Relaxed structures: AgAlTe2

In AgAlTe2, a fraction x of the Ag atoms was replaced by Cu. Every composition used one cell of 8 atoms with 2 of these sites, and the atoms and the lattice relaxed.

AgAlTe2 (I-42d), relaxed in mBEEF (VASP):
{"group": "I-42d", "cell": {"a": 6.343, "c": 12.124}, "sites": [["Ag", "4a", 0, 0, 0], ["Al", "4b", 0, 0, 0.5], ["Te", "8d", 0.2297, 0.75, 0.625]]}

AgAlTe2 (I-42d), relaxed in optB88-vdW (SIESTA):
{"group": "I-42d", "cell": {"a": 6.483, "c": 12.194}, "sites": [["Ag", "4a", 0, 0, 0], ["Al", "4b", 0, 0, 0.5], ["Te", "8d", 0.2287, 0.75, 0.625]]}

CuAgAl2Te4 (I-4), relaxed in optB88-vdW (SIESTA):
{"group": "I-4", "cell": {"a": 6.294, "c": 12.279}, "sites": [["Ag", "2a", 0, 0, 0], ["Al", "2b", 0, 0, 0.5], ["Al", "2d", 0, 0.5, 0.75], ["Cu", "2c", 0, 0.5, 0.25], ["Te", "8g", 0.2383, 0.2428, 0.3697]]}

CuAlTe2 (I-42d), relaxed in mBEEF (VASP):
{"group": "I-42d", "cell": {"a": 6.023, "c": 11.99}, "sites": [["Al", "4b", 0, 0, 0.5], ["Cu", "4a", 0, 0, 0], ["Te", "8d", 0.2409, 0.75, 0.125]]}

CuAlTe2 (I-42d), relaxed in optB88-vdW (SIESTA):
{"group": "I-42d", "cell": {"a": 6.144, "c": 12.195}, "sites": [["Al", "4b", 0, 0, 0.5], ["Cu", "4a", 0, 0, 0], ["Te", "8d", 0.2431, 0.75, 0.125]]}
